Computed properties of LiGaS2 (P-4m2)

This crystal was derived from LiInS2 (P-4m2) by replacing In by Ga.

How was it computed?
r2SCAN: meta-GGA DFT (VASP), gave the structure
HSE06: hybrid DFT (VASP), at the r2SCAN geometry

Computing times, on virtual CPUs of a shared Intel Xeon server
Method | k-points | One run
r2SCAN (VASP) | 7×7×5 | not given
r2SCAN+D3(BJ) (GPAW) | 7×7×5 | 58 s on 2 CPUs
TM (VASP) | 7×7×5 | not given
B3LYP (VASP) | 4×4×3 | not given
HSE06 (VASP) | 4×4×3 | not given
One run is the wall time to compute the 4-atom cell from scratch, at fixed geometry with those k-points, plus any analysis of its bands, orbitals and charges, which differs between methods.

The formation energy's elemental references include the S8 molecule. A mobility here is the drift mobility that phonons alone allow, with no impurities, defects or alloy disorder; a Hall mobility can be 0.6 to 2 times that. It is from the Boltzmann equation at the r2SCAN geometry, with bands fitted to a separate HSE06 run and spin–orbit coupling added. The phonons and couplings are PBEsol's, as the program for them takes no meta-GGA. The phonons are adjusted to match the speeds of sound and zone-centre vibrations of r2SCAN (VASP), and PBEsol's permittivity is lowered by a rule tuned to measured ones. In tests with r2SCAN the mobility was 0.7 to 1.2 times the highest measured one for the purest crystals (Si, Ge, GaAs and InP). Across 33 crystals this ratio was typically 1.3, as it was with PBEsol, and between 0.8 and 5 in four cases out of five. A change of under about 10% can be numerical. For holes, two kinds of valley lie so close in energy that HSE06's usual error could change the mobility greatly.

Where are the atoms?
The crystal is tetragonal (P-4m2). Its primitive cell in POSCAR format:
LiGaS2
1.0
3.7045 0 0
0 3.7045 0
0 0 5.7362
Li S Ga
1 2 1
Direct
0 0 0
0 0.5 0.2641
0.5 0 0.7359
0.5 0.5 0.5

What does the calculation predict?
Property | Method and value
Band gap (eV) | r2SCAN gives 2.74, HSE06 gives 3.43
Formation energy (eV/atom) | r2SCAN gives −1.189
Volume per atom (Å³) | r2SCAN gives 19.68
Electron mobility at 300 K (mean over directions), in cm²/(V s) | r2SCAN gives 256

In r2SCAN the gap is direct; the valence edge is mainly S p; the conduction edge is mainly Ga s and S s.

What has been measured?
A sample of this composition has been made, with a cell that fits Pna21 (quoted by Vu et al., 2020).

What is known of its stability?
At 0 K, r2SCAN finds no imaginary vibration at the zone centre.